Relaxed structures: SiGe

Biaxial strain was applied to SiGe in the (001) plane. Positive strain is tensile. The atoms and the rest of the lattice relaxed, so that the only stress is the imposed one.

SiGe (Pmm2), relaxed in LDA (GPAW):
{"group": "Pmm2", "cell": {"a": 3.906, "b": 11.707, "c": 5.495}, "sites": [["Ge", "1b", 0, 0.5, 0.7457], ["Ge", "1d", 0.5, 0.5, 0.0046], ["Ge", "2h", 0.5, 0.163, 0.9949], ["Ge", "2h", 0.5, 0.3303, 0.2561], ["Si", "1a", 0, 0, 0.4956], ["Si", "1c", 0.5, 0, 0.2543], ["Si", "2g", 0, 0.1638, 0.7441], ["Si", "2g", 0, 0.3296, 0.5048]]}

SiGe (Pmm2), relaxed in rev-vdW-DF2 (VASP):
{"group": "Pmm2", "cell": {"a": 3.965, "b": 11.887, "c": 5.583}, "sites": [["Ge", "1b", 0, 0.5, 0.7447], ["Ge", "1d", 0.5, 0.5, 0.0059], ["Ge", "2h", 0.5, 0.1619, 0.9936], ["Ge", "2h", 0.5, 0.3294, 0.2574], ["Si", "1a", 0, 0, 0.4945], ["Si", "1c", 0.5, 0, 0.2554], ["Si", "2g", 0, 0.163, 0.7426], ["Si", "2g", 0, 0.3285, 0.5061]]}

SiGe (Pmm2), relaxed in r2SCAN (GPAW):
{"group": "Pmm2", "cell": {"a": 3.936, "b": 11.8, "c": 5.547}, "sites": [["Ge", "1b", 0, 0.5, 0.7458], ["Ge", "1d", 0.5, 0.5, 0.0044], ["Ge", "2h", 0.5, 0.163, 0.9951], ["Ge", "2h", 0.5, 0.3304, 0.256], ["Si", "1a", 0, 0, 0.4958], ["Si", "1c", 0.5, 0, 0.2541], ["Si", "2g", 0, 0.1639, 0.7442], ["Si", "2g", 0, 0.3296, 0.5047]]}

SiGe (Pmm2), relaxed in PBE (CP2K):
{"group": "Pmm2", "cell": {"a": 3.972, "b": 11.907, "c": 5.595}, "sites": [["Ge", "1b", 0, 0.5, 0.7455], ["Ge", "1d", 0.5, 0.5, 0.006], ["Ge", "2h", 0.5, 0.1622, 0.9937], ["Ge", "2h", 0.5, 0.3296, 0.2575], ["Si", "1a", 0, 0, 0.4943], ["Si", "1c", 0.5, 0, 0.2547], ["Si", "2g", 0, 0.1631, 0.7425], ["Si", "2g", 0, 0.3286, 0.5061]]}

SiGe (Pmm2), -1.5% biaxial strain in the (001) plane, relaxed in LDA (GPAW):
{"group": "Pmm2", "cell": {"a": 3.847, "b": 11.531, "c": 5.561}, "sites": [["Ge", "1b", 0, 0.5, 0.7458], ["Ge", "1d", 0.5, 0.5, 0.0046], ["Ge", "2h", 0.5, 0.163, 0.9949], ["Ge", "2h", 0.5, 0.3303, 0.256], ["Si", "1a", 0, 0, 0.4955], ["Si", "1c", 0.5, 0, 0.2541], ["Si", "2g", 0, 0.1638, 0.7443], ["Si", "2g", 0, 0.3296, 0.5048]]}

SiGe (Pmm2), -1.5% biaxial strain in the (001) plane, relaxed in r2SCAN (GPAW):
{"group": "Pmm2", "cell": {"a": 3.877, "b": 11.623, "c": 5.607}, "sites": [["Ge", "1b", 0, 0.5, 0.7459], ["Ge", "1d", 0.5, 0.5, 0.0044], ["Ge", "2h", 0.5, 0.163, 0.9951], ["Ge", "2h", 0.5, 0.3304, 0.2559], ["Si", "1a", 0, 0, 0.4958], ["Si", "1c", 0.5, 0, 0.2539], ["Si", "2g", 0, 0.1639, 0.7443], ["Si", "2g", 0, 0.3296, 0.5046]]}

SiGe (Pmm2), -1.5% biaxial strain in the (001) plane, relaxed in PBE (CP2K):
{"group": "Pmm2", "cell": {"a": 3.912, "b": 11.728, "c": 5.654}, "sites": [["Ge", "1b", 0, 0.5, 0.7456], ["Ge", "1d", 0.5, 0.5, 0.006], ["Ge", "2h", 0.5, 0.1623, 0.9938], ["Ge", "2h", 0.5, 0.3296, 0.2574], ["Si", "1a", 0, 0, 0.4942], ["Si", "1c", 0.5, 0, 0.2545], ["Si", "2g", 0, 0.1631, 0.7426], ["Si", "2g", 0, 0.3287, 0.5061]]}

SiGe (Pmm2), +1.5% biaxial strain in the (001) plane, relaxed in LDA (GPAW):
{"group": "Pmm2", "cell": {"a": 3.965, "b": 11.882, "c": 5.427}, "sites": [["Ge", "1b", 0, 0.5, 0.7455], ["Ge", "1d", 0.5, 0.5, 0.0046], ["Ge", "2h", 0.5, 0.1629, 0.9948], ["Ge", "2h", 0.5, 0.3303, 0.2563], ["Si", "1a", 0, 0, 0.4956], ["Si", "1c", 0.5, 0, 0.2546], ["Si", "2g", 0, 0.1638, 0.7439], ["Si", "2g", 0, 0.3295, 0.5049]]}

SiGe (Pmm2), +1.5% biaxial strain in the (001) plane, relaxed in r2SCAN (GPAW):
{"group": "Pmm2", "cell": {"a": 3.995, "b": 11.977, "c": 5.485}, "sites": [["Ge", "1b", 0, 0.5, 0.7458], ["Ge", "1d", 0.5, 0.5, 0.0045], ["Ge", "2h", 0.5, 0.163, 0.995], ["Ge", "2h", 0.5, 0.3304, 0.2561], ["Si", "1a", 0, 0, 0.4958], ["Si", "1c", 0.5, 0, 0.2542], ["Si", "2g", 0, 0.1639, 0.744], ["Si", "2g", 0, 0.3296, 0.5047]]}

SiGe (Pmm2), +1.5% biaxial strain in the (001) plane, relaxed in PBE (CP2K):
{"group": "Pmm2", "cell": {"a": 4.031, "b": 12.086, "c": 5.536}, "sites": [["Ge", "1b", 0, 0.5, 0.7455], ["Ge", "1d", 0.5, 0.5, 0.0061], ["Ge", "2h", 0.5, 0.1621, 0.9936], ["Ge", "2h", 0.5, 0.3296, 0.2576], ["Si", "1a", 0, 0, 0.4943], ["Si", "1c", 0.5, 0, 0.2548], ["Si", "2g", 0, 0.1631, 0.7422], ["Si", "2g", 0, 0.3285, 0.5062]]}

SiGe (Pmm2), +3% biaxial strain in the (001) plane, relaxed in LDA (GPAW):
{"group": "Pmm2", "cell": {"a": 4.023, "b": 12.058, "c": 5.355}, "sites": [["Ge", "1b", 0, 0.5, 0.7454], ["Ge", "1d", 0.5, 0.5, 0.0046], ["Ge", "2h", 0.5, 0.1629, 0.9946], ["Ge", "2h", 0.5, 0.3303, 0.2564], ["Si", "1a", 0, 0, 0.4956], ["Si", "1c", 0.5, 0, 0.2548], ["Si", "2g", 0, 0.1638, 0.7438], ["Si", "2g", 0, 0.3295, 0.5049]]}

SiGe (Pmm2), +3% biaxial strain in the (001) plane, relaxed in rev-vdW-DF2 (VASP):
{"group": "Pmm2", "cell": {"a": 4.084, "b": 12.242, "c": 5.449}, "sites": [["Ge", "1b", 0, 0.5, 0.7446], ["Ge", "1d", 0.5, 0.5, 0.0061], ["Ge", "2h", 0.5, 0.1618, 0.9934], ["Ge", "2h", 0.5, 0.3294, 0.2577], ["Si", "1a", 0, 0, 0.4945], ["Si", "1c", 0.5, 0, 0.2557], ["Si", "2g", 0, 0.1629, 0.7422], ["Si", "2g", 0, 0.3283, 0.5062]]}

SiGe (Pmm2), +3% biaxial strain in the (001) plane, relaxed in r2SCAN (GPAW):
{"group": "Pmm2", "cell": {"a": 4.054, "b": 12.154, "c": 5.423}, "sites": [["Ge", "1b", 0, 0.5, 0.7457], ["Ge", "1d", 0.5, 0.5, 0.0045], ["Ge", "2h", 0.5, 0.1629, 0.9949], ["Ge", "2h", 0.5, 0.3304, 0.2563], ["Si", "1a", 0, 0, 0.4958], ["Si", "1c", 0.5, 0, 0.2543], ["Si", "2g", 0, 0.1639, 0.7438], ["Si", "2g", 0, 0.3295, 0.5048]]}

SiGe (Pmm2), +3% biaxial strain in the (001) plane, relaxed in PBE (CP2K):
{"group": "Pmm2", "cell": {"a": 4.091, "b": 12.264, "c": 5.476}, "sites": [["Ge", "1b", 0, 0.5, 0.7454], ["Ge", "1d", 0.5, 0.5, 0.0062], ["Ge", "2h", 0.5, 0.162, 0.9935], ["Ge", "2h", 0.5, 0.3296, 0.2578], ["Si", "1a", 0, 0, 0.4943], ["Si", "1c", 0.5, 0, 0.255], ["Si", "2g", 0, 0.163, 0.742], ["Si", "2g", 0, 0.3284, 0.5063]]}

SiGe (Pmm2), +3% biaxial strain in the (001) plane, other dimensions held, relaxed in LDA (GPAW):
{"group": "Pmm2", "cell": {"a": 4.023, "b": 12.058, "c": 5.495}, "sites": [["Ge", "1b", 0, 0.5, 0.7459], ["Ge", "1d", 0.5, 0.5, 0.0046], ["Ge", "2h", 0.5, 0.1629, 0.9948], ["Ge", "2h", 0.5, 0.3303, 0.2563], ["Si", "1a", 0, 0, 0.4956], ["Si", "1c", 0.5, 0, 0.2542], ["Si", "2g", 0, 0.1638, 0.7438], ["Si", "2g", 0, 0.3295, 0.5049]]}

SiGe (Pmm2), +3% biaxial strain in the (001) plane, other dimensions held, relaxed in r2SCAN (GPAW):
{"group": "Pmm2", "cell": {"a": 4.054, "b": 12.154, "c": 5.547}, "sites": [["Ge", "1b", 0, 0.5, 0.7461], ["Ge", "1d", 0.5, 0.5, 0.0045], ["Ge", "2h", 0.5, 0.1629, 0.995], ["Ge", "2h", 0.5, 0.3304, 0.2562], ["Si", "1a", 0, 0, 0.4958], ["Si", "1c", 0.5, 0, 0.2539], ["Si", "2g", 0, 0.1639, 0.7439], ["Si", "2g", 0, 0.3295, 0.5048]]}

SiGe (Pmm2), +3% biaxial strain in the (001) plane, other dimensions held, relaxed in PBE (CP2K):
{"group": "Pmm2", "cell": {"a": 4.091, "b": 12.264, "c": 5.595}, "sites": [["Ge", "1b", 0, 0.5, 0.7458], ["Ge", "1d", 0.5, 0.5, 0.0062], ["Ge", "2h", 0.5, 0.162, 0.9936], ["Ge", "2h", 0.5, 0.3296, 0.2578], ["Si", "1a", 0, 0, 0.4942], ["Si", "1c", 0.5, 0, 0.2546], ["Si", "2g", 0, 0.163, 0.742], ["Si", "2g", 0, 0.3283, 0.5063]]}
